Relaxed structures: WTiIr2O8

Biaxial strain was applied to WTiIr2O8 in the (100) plane. Positive strain is tensile. Indices refer to the conventional cell of the ordered crystal (Cmm2). On the tetragonal axes of the simpler crystal in which Ti and W aren't told apart, (100) is of the type {110}. The atoms and the rest of the lattice relaxed, so that the only stress is the imposed one.

WTiIr2O8 (Cmm2), relaxed in LDA (SIESTA):
{"group": "Cmm2", "cell": {"a": 6.573, "b": 6.652, "c": 5.772}, "sites": [["Ir", "2a", 0, 0, 0.5115], ["Ir", "2b", 0, 0.5, 0.7436], ["O", "4d", 0.2021, 0.5, 0.0035], ["O", "4d", 0.2046, 0.5, 0.4885], ["O", "4e", 0, 0.1906, 0.2418], ["O", "4e", 0, 0.2121, 0.7631], ["Ti", "2b", 0, 0.5, 0.2679], ["W", "2a", 0, 0, 0.9832]]}

WTiIr2O8 (Cmm2), -1% biaxial strain in the (100) plane, relaxed in r2SCAN (VASP):
{"group": "Cmm2", "cell": {"a": 6.653, "b": 6.663, "c": 5.856}, "sites": [["Ir", "2a", 0, 0, 0.4924], ["Ir", "2b", 0, 0.5, 0.2532], ["O", "4d", 0.1933, 0, 0.7623], ["O", "4d", 0.2081, 0, 0.2344], ["O", "4e", 0, 0.295, 0.9934], ["O", "4e", 0, 0.2988, 0.5129], ["Ti", "2b", 0, 0.5, 0.7345], ["W", "2a", 0, 0, 0.0137]]}

WTiIr2O8 (Cmm2), -1% biaxial strain in the (100) plane, relaxed in PBEsol (VASP):
{"group": "Cmm2", "cell": {"a": 6.669, "b": 6.678, "c": 5.752}, "sites": [["Ir", "2a", 0, 0, 0.4887], ["Ir", "2b", 0, 0.5, 0.2563], ["O", "4d", 0.1931, 0, 0.7592], ["O", "4d", 0.2122, 0, 0.2363], ["O", "4e", 0, 0.2946, 0.5122], ["O", "4e", 0, 0.2955, 0.996], ["Ti", "2b", 0, 0.5, 0.7315], ["W", "2a", 0, 0, 0.016]]}

WTiIr2O8 (Cmm2), -1% biaxial strain in the (100) plane, relaxed in LDA (SIESTA):
{"group": "Cmm2", "cell": {"a": 6.585, "b": 6.604, "c": 5.715}, "sites": [["Ir", "2a", 0, 0, 0.4883], ["Ir", "2b", 0, 0.5, 0.2568], ["O", "4d", 0.1929, 0, 0.7579], ["O", "4d", 0.2125, 0, 0.2374], ["O", "4e", 0, 0.2941, 0.5114], ["O", "4e", 0, 0.2967, 0.9967], ["Ti", "2b", 0, 0.5, 0.7316], ["W", "2a", 0, 0, 0.0163]]}

WTiIr2O8 (Cmm2), -0.5% biaxial strain in the (100) plane, relaxed in r2SCAN (VASP):
{"group": "Cmm2", "cell": {"a": 6.647, "b": 6.687, "c": 5.886}, "sites": [["Ir", "2a", 0, 0, 0.5074], ["Ir", "2b", 0, 0.5, 0.7471], ["O", "4d", 0.2004, 0.5, 0.487], ["O", "4d", 0.2045, 0.5, 0.0068], ["O", "4e", 0, 0.1921, 0.2375], ["O", "4e", 0, 0.2078, 0.7659], ["Ti", "2b", 0, 0.5, 0.265], ["W", "2a", 0, 0, 0.9861]]}

WTiIr2O8 (Cmm2), -0.5% biaxial strain in the (100) plane, relaxed in PBEsol (VASP):
{"group": "Cmm2", "cell": {"a": 6.663, "b": 6.703, "c": 5.781}, "sites": [["Ir", "2a", 0, 0, 0.5113], ["Ir", "2b", 0, 0.5, 0.7439], ["O", "4d", 0.2039, 0.5, 0.0041], ["O", "4d", 0.2047, 0.5, 0.4877], ["O", "4e", 0, 0.1918, 0.2407], ["O", "4e", 0, 0.212, 0.7639], ["Ti", "2b", 0, 0.5, 0.2683], ["W", "2a", 0, 0, 0.9837]]}

WTiIr2O8 (Cmm2), -0.5% biaxial strain in the (100) plane, relaxed in LDA (SIESTA):
{"group": "Cmm2", "cell": {"a": 6.589, "b": 6.619, "c": 5.744}, "sites": [["Ir", "2a", 0, 0, 0.5116], ["Ir", "2b", 0, 0.5, 0.7434], ["O", "4d", 0.2027, 0.5, 0.0034], ["O", "4d", 0.2052, 0.5, 0.4885], ["O", "4e", 0, 0.1917, 0.2419], ["O", "4e", 0, 0.2123, 0.7628], ["Ti", "2b", 0, 0.5, 0.2681], ["W", "2a", 0, 0, 0.9835]]}

WTiIr2O8 (Cmm2), +0.5% biaxial strain in the (100) plane, relaxed in r2SCAN (VASP):
{"group": "Cmm2", "cell": {"a": 6.616, "b": 6.754, "c": 5.945}, "sites": [["Ir", "2a", 0, 0, 0.5069], ["Ir", "2b", 0, 0.5, 0.7476], ["O", "4d", 0.1989, 0.5, 0.4869], ["O", "4d", 0.2033, 0.5, 0.0072], ["O", "4e", 0, 0.1897, 0.237], ["O", "4e", 0, 0.2071, 0.7666], ["Ti", "2b", 0, 0.5, 0.2643], ["W", "2a", 0, 0, 0.9856]]}

WTiIr2O8 (Cmm2), +0.5% biaxial strain in the (100) plane, relaxed in PBEsol (VASP):
{"group": "Cmm2", "cell": {"a": 6.632, "b": 6.77, "c": 5.839}, "sites": [["Ir", "2a", 0, 0, 0.511], ["Ir", "2b", 0, 0.5, 0.7444], ["O", "4d", 0.2027, 0.5, 0.0044], ["O", "4d", 0.2034, 0.5, 0.4876], ["O", "4e", 0, 0.1892, 0.2403], ["O", "4e", 0, 0.2114, 0.7645], ["Ti", "2b", 0, 0.5, 0.2678], ["W", "2a", 0, 0, 0.9831]]}

WTiIr2O8 (Cmm2), +0.5% biaxial strain in the (100) plane, relaxed in LDA (SIESTA):
{"group": "Cmm2", "cell": {"a": 6.558, "b": 6.685, "c": 5.802}, "sites": [["Ir", "2a", 0, 0, 0.5114], ["Ir", "2b", 0, 0.5, 0.7438], ["O", "4d", 0.2015, 0.5, 0.0037], ["O", "4d", 0.2039, 0.5, 0.4884], ["O", "4e", 0, 0.1893, 0.2416], ["O", "4e", 0, 0.2118, 0.7634], ["Ti", "2b", 0, 0.5, 0.2676], ["W", "2a", 0, 0, 0.9829]]}

WTiIr2O8 (Cmm2), +1% biaxial strain in the (100) plane, relaxed in r2SCAN (VASP):
{"group": "Cmm2", "cell": {"a": 6.6, "b": 6.788, "c": 5.975}, "sites": [["Ir", "2a", 0, 0, 0.5066], ["Ir", "2b", 0, 0.5, 0.7479], ["O", "4d", 0.1981, 0.5, 0.4869], ["O", "4d", 0.2028, 0.5, 0.0074], ["O", "4e", 0, 0.1885, 0.2368], ["O", "4e", 0, 0.2067, 0.767], ["Ti", "2b", 0, 0.5, 0.2639], ["W", "2a", 0, 0, 0.9855]]}

WTiIr2O8 (Cmm2), +1% biaxial strain in the (100) plane, relaxed in PBEsol (VASP):
{"group": "Cmm2", "cell": {"a": 6.617, "b": 6.804, "c": 5.868}, "sites": [["Ir", "2a", 0, 0, 0.5108], ["Ir", "2b", 0, 0.5, 0.7446], ["O", "4d", 0.2022, 0.5, 0.0046], ["O", "4d", 0.2028, 0.5, 0.4875], ["O", "4e", 0, 0.1879, 0.2402], ["O", "4e", 0, 0.2111, 0.7647], ["Ti", "2b", 0, 0.5, 0.2676], ["W", "2a", 0, 0, 0.9829]]}

WTiIr2O8 (Cmm2), +1% biaxial strain in the (100) plane, relaxed in LDA (SIESTA):
{"group": "Cmm2", "cell": {"a": 6.542, "b": 6.718, "c": 5.831}, "sites": [["Ir", "2a", 0, 0, 0.5112], ["Ir", "2b", 0, 0.5, 0.7441], ["O", "4d", 0.2009, 0.5, 0.0038], ["O", "4d", 0.2032, 0.5, 0.4884], ["O", "4e", 0, 0.1881, 0.2414], ["O", "4e", 0, 0.2116, 0.7637], ["Ti", "2b", 0, 0.5, 0.2673], ["W", "2a", 0, 0, 0.9827]]}

WTiIr2O8 (Cmm2), +1% biaxial strain in the (100) plane, other dimensions held, relaxed in r2SCAN (VASP):
{"group": "Cmm2", "cell": {"a": 6.632, "b": 6.788, "c": 5.975}, "sites": [["Ir", "2a", 0, 0, 0.5066], ["Ir", "2b", 0, 0.5, 0.7479], ["O", "4d", 0.1983, 0.5, 0.4869], ["O", "4d", 0.2031, 0.5, 0.0072], ["O", "4e", 0, 0.1885, 0.2367], ["O", "4e", 0, 0.2066, 0.767], ["Ti", "2b", 0, 0.5, 0.2643], ["W", "2a", 0, 0, 0.9856]]}

WTiIr2O8 (Cmm2), +1% biaxial strain in the (100) plane, other dimensions held, relaxed in PBEsol (VASP):
{"group": "Cmm2", "cell": {"a": 6.647, "b": 6.804, "c": 5.868}, "sites": [["Ir", "2a", 0, 0, 0.5108], ["Ir", "2b", 0, 0.5, 0.7447], ["O", "4d", 0.2025, 0.5, 0.0043], ["O", "4d", 0.203, 0.5, 0.4876], ["O", "4e", 0, 0.1879, 0.2401], ["O", "4e", 0, 0.2111, 0.7648], ["Ti", "2b", 0, 0.5, 0.2679], ["W", "2a", 0, 0, 0.9829]]}

WTiIr2O8 (Cmm2), +1% biaxial strain in the (100) plane, other dimensions held, relaxed in LDA (SIESTA):
{"group": "Cmm2", "cell": {"a": 6.572, "b": 6.718, "c": 5.831}, "sites": [["Ir", "2a", 0, 0, 0.5112], ["Ir", "2b", 0, 0.5, 0.7441], ["O", "4d", 0.2013, 0.5, 0.0036], ["O", "4d", 0.2034, 0.5, 0.4885], ["O", "4e", 0, 0.1881, 0.2414], ["O", "4e", 0, 0.2115, 0.7637], ["Ti", "2b", 0, 0.5, 0.2677], ["W", "2a", 0, 0, 0.9827]]}
